Computed properties of MgCd5SeTe5 (P3m1)

This crystal was modelled from MgZn5SeTe5 (P3m1; itself made from ZnTe by substitution) by replacing Zn by Cd.

How was it computed?
Structure relaxed by r2SCAN in the program VASP. Also run on that structure: the hybrid HSE06 (VASP). Relaxed separately: PBEsol (Quantum ESPRESSO).

Computing times, on virtual CPUs of a shared AMD EPYC server
Method | k-points | One run
r2SCAN (VASP) | 6×6×1 | not given
r2SCAN (GPAW) | 6×6×1 | 13 min on 8 CPUs
PBEsol (Quantum ESPRESSO) | 6×6×1 | not given
SCAN0 (VASP) | 4×4×1 | not given
HSE06 (VASP) | 4×4×1 | not given
One run is the wall time to compute the 12-atom cell from scratch, at fixed geometry with those k-points, plus any analysis of its bands, orbitals and charges, which differs between methods. Semilocal runs correct the energies, forces and stresses of HSE06 (VASP) for a coarse k-mesh, and a single run's time leaves them out.

Spin-orbit coupling is left out of the properties listed below, though the crystal holds Te. The HSE06 k-mesh is coarse, which can put its gap about 0.1 eV off.

Where are the atoms?
The crystal is trigonal (P3m1). Its primitive cell in extended XYZ format, in Å:
12
Lattice="4.5697 0 0 -2.2849 3.9575 0 0 0 22.4005" pbc="T T T"
Mg 2.285 1.319 2.081
Cd 0 0 5.356
Cd 0 2.638 9.197
Cd 2.285 1.319 13.027
Cd 0 0 16.859
Cd 0 2.638 20.686
Se 0 0 2.687
Te 0 2.638 6.36
Te 2.285 1.319 10.19
Te 0 0 14.022
Te 0 2.638 17.852
Te 2.285 1.319 21.686

What does the calculation predict?
Property | r2SCAN | HSE06 | PBEsol
Band gap (eV) | 1.24 | 1.58 | 0.69
Formation energy (eV/atom) | −0.685 | n/a | −0.484
Volume per atom (Å³) | 33.76 | n/a | 33.01
Harmonic-mean electron mass (m_e) | 0.109 | 0.116 | 0.071
Harmonic-mean hole mass (m_e) | 0.27 | 0.28 | 0.18

In r2SCAN the gap is direct; the valence edge is mainly Te p; the conduction edge is mainly Cd s and Te s. SCAN0 typically makes a semiconductor's gap 0.7 eV too wide. The hybrid SCAN0 in the program VASP disagrees on the band gap, giving 2.39 eV. mBEEF in the program VASP has no result, as its relaxation didn't settle in 14 steps.

What is known of its stability?
At 0 K, the machine-learned potential PET-OMat-S finds no imaginary vibration in a supercell of 48 atoms.